Relaxed structures: Nb3CN2

One point defect at a time was put into Nb3CN2: N-on-C antisite; Nb vacancy (site 1 of 2). The perfect cell has 48 atoms. Its lattice was held, and the atoms relaxed.

Nb3CN2 (R32), relaxed in r2SCAN:
{"group": "R32", "cell": {"a": 5.221, "c": 16.483}, "sites": [["C", "6c", 0, 0, 0.4166], ["N", "6c", 0, 0, 0.0832], ["N", "6c", 0, 0, 0.2497], ["Nb", "9d", 0, 0.3342, 0], ["Nb", "9e", 0, 0.668, 0.5]]}

Nb3CN2 (R32), relaxed in PBEsol:
{"group": "R32", "cell": {"a": 5.193, "c": 16.32}, "sites": [["C", "6c", 0, 0, 0.4167], ["N", "6c", 0, 0, 0.0832], ["N", "6c", 0, 0, 0.2498], ["Nb", "9d", 0, 0.334, 0], ["Nb", "9e", 0, 0.6673, 0.5]]}

Nb3CN2 (R32), relaxed in r2SCAN+rVV10:
{"group": "R32", "cell": {"a": 5.211, "c": 16.456}, "sites": [["C", "6c", 0, 0, 0.4166], ["N", "6c", 0, 0, 0.0832], ["N", "6c", 0, 0, 0.2497], ["Nb", "9d", 0, 0.3341, 0], ["Nb", "9e", 0, 0.6678, 0.5]]}

A neutral N-on-C antisite in Nb3CN2 (R32), 48-atom cell, relaxed in r2SCAN:
{"group": "R3", "cell": {"a": 10.441, "c": 16.483}, "sites": [["C", "3a", 0, 0, 0.4167], ["C", "9b", 0, 0.5, 0.5834], ["C", "9b", 0.0004, 0.5007, 0.4166], ["N", "3a", 0, 0, 0.0832], ["N", "3a", 0, 0, 0.2495], ["N", "3a", 0, 0, 0.5836], ["N", "3a", 0, 0, 0.7499], ["N", "3a", 0, 0, 0.9169], ["N", "9b", 0.0002, 0.5, 0.0832], ["N", "9b", 0.0019, 0.5011, 0.2498], ["N", "9b", 0.1665, 0.3341, 0.0836], ["N", "9b", 0.1673, 0.335, 0.2501], ["Nb", "9b", 0.0003, 0.6669, 0.8337], ["Nb", "9b", 0.0005, 0.8337, 0.6678], ["Nb", "9b", 0.0006, 0.3334, 0.6663], ["Nb", "9b", 0.0006, 0.1676, 0.8336], ["Nb", "9b", 0.1658, 0, 0.499], ["Nb", "9b", 0.1662, 0.6668, 0.6666], ["Nb", "9b", 0.1664, 0.4992, 0.8333], ["Nb", "9b", 0.1668, 0.6671, 0.9997]]}

A neutral N-on-C antisite in Nb3CN2 (R32), 48-atom cell, relaxed in PBEsol:
{"group": "R3", "cell": {"a": 10.386, "c": 16.32}, "sites": [["C", "3a", 0, 0, 0.4167], ["C", "9b", 0, 0.5, 0.5833], ["C", "9b", 0.0004, 0.5006, 0.4167], ["N", "3a", 0, 0, 0.0832], ["N", "3a", 0, 0, 0.2496], ["N", "3a", 0, 0, 0.5835], ["N", "3a", 0, 0, 0.7499], ["N", "3a", 0, 0, 0.9168], ["N", "9b", 0.0002, 0.5, 0.0833], ["N", "9b", 0.0016, 0.501, 0.2499], ["N", "9b", 0.1666, 0.3341, 0.0836], ["N", "9b", 0.1672, 0.3348, 0.2501], ["Nb", "9b", 0, 0.166, 0.4992], ["Nb", "9b", 0, 0.6666, 0.8336], ["Nb", "9b", 0.0002, 0.1672, 0.8335], ["Nb", "9b", 0.0004, 0.8337, 0.6676], ["Nb", "9b", 0.0005, 0.3334, 0.6664], ["Nb", "9b", 0.1663, 0.6668, 0.6666], ["Nb", "9b", 0.1665, 0.4996, 0.8333], ["Nb", "9b", 0.1668, 0.667, 0.9997]]}

A neutral N-on-C antisite in Nb3CN2 (R32), 48-atom cell, relaxed in r2SCAN+rVV10:
{"group": "R3", "cell": {"a": 10.422, "c": 16.456}, "sites": [["C", "3a", 0, 0, 0.4167], ["C", "9b", 0, 0.5, 0.5833], ["C", "9b", 0.0004, 0.5006, 0.4166], ["N", "3a", 0, 0, 0.0832], ["N", "3a", 0, 0, 0.2495], ["N", "3a", 0, 0, 0.5836], ["N", "3a", 0, 0, 0.75], ["N", "3a", 0, 0, 0.9169], ["N", "9b", 0.0002, 0.5, 0.0832], ["N", "9b", 0.0018, 0.5011, 0.2498], ["N", "9b", 0.1665, 0.3341, 0.0836], ["N", "9b", 0.1673, 0.335, 0.2501], ["Nb", "9b", 0.0002, 0.6668, 0.8337], ["Nb", "9b", 0.0005, 0.8337, 0.6677], ["Nb", "9b", 0.0005, 0.1675, 0.8336], ["Nb", "9b", 0.0005, 0.3334, 0.6663], ["Nb", "9b", 0.1658, 0, 0.499], ["Nb", "9b", 0.1662, 0.6668, 0.6666], ["Nb", "9b", 0.1664, 0.4993, 0.8333], ["Nb", "9b", 0.1668, 0.667, 0.9997]]}

A neutral Nb vacancy (site 1 of 2) in Nb3CN2 (R32), 48-atom cell, relaxed in r2SCAN:
{"group": "C2", "cell": {"a": 12.534, "b": 10.441, "c": 8.157, "beta": 103.6}, "sites": [["C", "4c", 0.084, 0.4986, 0.9151], ["C", "4c", 0.0842, 0.9983, 0.9167], ["C", "4c", 0.1677, 0.2489, 0.5867], ["C", "4c", 0.1678, 0.7511, 0.5829], ["N", "4c", 0.0006, 0.7508, 0.7506], ["N", "4c", 0.0024, 0.2453, 0.7625], ["N", "4c", 0.0829, 0.0008, 0.4185], ["N", "4c", 0.0847, 0.5087, 0.4144], ["N", "4c", 0.1666, 0.7497, 0.0817], ["N", "4c", 0.1669, 0.2497, 0.0856], ["N", "4c", 0.2482, 0.4989, 0.25], ["N", "4c", 0.2496, 0.5007, 0.7488], ["Nb", "2a", 0, 0.1646, 0], ["Nb", "2a", 0, 0.6648, 0], ["Nb", "2b", 0, 0.8346, 0.5], ["Nb", "4c", 0.0802, 0.4151, 0.1717], ["Nb", "4c", 0.0817, 0.5834, 0.6602], ["Nb", "4c", 0.0839, 0.917, 0.1675], ["Nb", "4c", 0.0844, 0.0877, 0.6693], ["Nb", "4c", 0.1631, 0.1689, 0.3383], ["Nb", "4c", 0.1647, 0.3294, 0.8294], ["Nb", "4c", 0.1661, 0.6677, 0.3318], ["Nb", "4c", 0.1671, 0.8332, 0.8322], ["Nb", "4c", 0.2452, 0.4159, 0.5013], ["Nb", "4c", 0.249, 0.5819, 0.9981]]}

A neutral Nb vacancy (site 1 of 2) in Nb3CN2 (R32), 48-atom cell, relaxed in PBEsol:
{"group": "C2", "cell": {"a": 12.423, "b": 10.386, "c": 8.096, "beta": 103.35}, "sites": [["C", "4c", 0.084, 0.9984, 0.9165], ["C", "4c", 0.0841, 0.499, 0.9162], ["C", "4c", 0.1671, 0.2495, 0.5855], ["C", "4c", 0.168, 0.7509, 0.5828], ["N", "4c", 0.0006, 0.7505, 0.7505], ["N", "4c", 0.002, 0.246, 0.7611], ["N", "4c", 0.0832, 0, 0.4184], ["N", "4c", 0.0846, 0.5075, 0.4142], ["N", "4c", 0.1667, 0.7499, 0.0819], ["N", "4c", 0.1667, 0.2498, 0.0855], ["N", "4c", 0.2484, 0.4989, 0.2502], ["N", "4c", 0.25, 0.5009, 0.7493], ["Nb", "2a", 0, 0.1649, 0], ["Nb", "2a", 0, 0.6655, 0], ["Nb", "2b", 0, 0.8339, 0.5], ["Nb", "4c", 0.0804, 0.4151, 0.1717], ["Nb", "4c", 0.0819, 0.5823, 0.6607], ["Nb", "4c", 0.0837, 0.0877, 0.6678], ["Nb", "4c", 0.0839, "11/12", 0.1674], ["Nb", "4c", 0.163, 0.1685, 0.3376], ["Nb", "4c", 0.1645, 0.3303, 0.829], ["Nb", "4c", 0.1662, 0.6675, 0.3317], ["Nb", "4c", 0.1672, 0.8331, 0.8322], ["Nb", "4c", 0.2455, 0.4164, 0.5013], ["Nb", "4c", 0.2494, 0.5823, 0.9988]]}

A neutral Nb vacancy (site 1 of 2) in Nb3CN2 (R32), 48-atom cell, relaxed in r2SCAN+rVV10:
{"group": "C2", "cell": {"a": 12.512, "b": 10.422, "c": 8.142, "beta": 103.61}, "sites": [["C", "4c", 0.0841, 0.4986, 0.9153], ["C", "4c", 0.0841, 0.9983, 0.9167], ["C", "4c", 0.1673, 0.2492, 0.5864], ["C", "4c", 0.1678, 0.751, 0.5829], ["N", "4c", 0.0005, 0.7507, 0.7506], ["N", "4c", 0.0023, 0.2454, 0.7621], ["N", "4c", 0.0829, 0.0007, 0.4185], ["N", "4c", 0.0846, 0.5084, 0.4144], ["N", "4c", 0.1667, 0.7498, 0.0818], ["N", "4c", 0.1669, 0.2497, 0.0855], ["N", "4c", 0.2483, 0.4989, 0.25], ["N", "4c", 0.2497, 0.5008, 0.7489], ["Nb", "2a", 0, 0.1647, 0], ["Nb", "2a", 0, 0.6649, 0], ["Nb", "2b", 0, 0.8344, 0.5], ["Nb", "4c", 0.0803, 0.4151, 0.1717], ["Nb", "4c", 0.0817, 0.5831, 0.6603], ["Nb", "4c", 0.0839, 0.9169, 0.1675], ["Nb", "4c", 0.0842, 0.0877, 0.669], ["Nb", "4c", 0.1631, 0.1689, 0.3382], ["Nb", "4c", 0.1646, 0.3295, 0.8293], ["Nb", "4c", 0.1662, 0.6676, 0.3318], ["Nb", "4c", 0.1671, 0.8332, 0.8322], ["Nb", "4c", 0.2453, 0.416, 0.5013], ["Nb", "4c", 0.2491, 0.582, 0.9982]]}
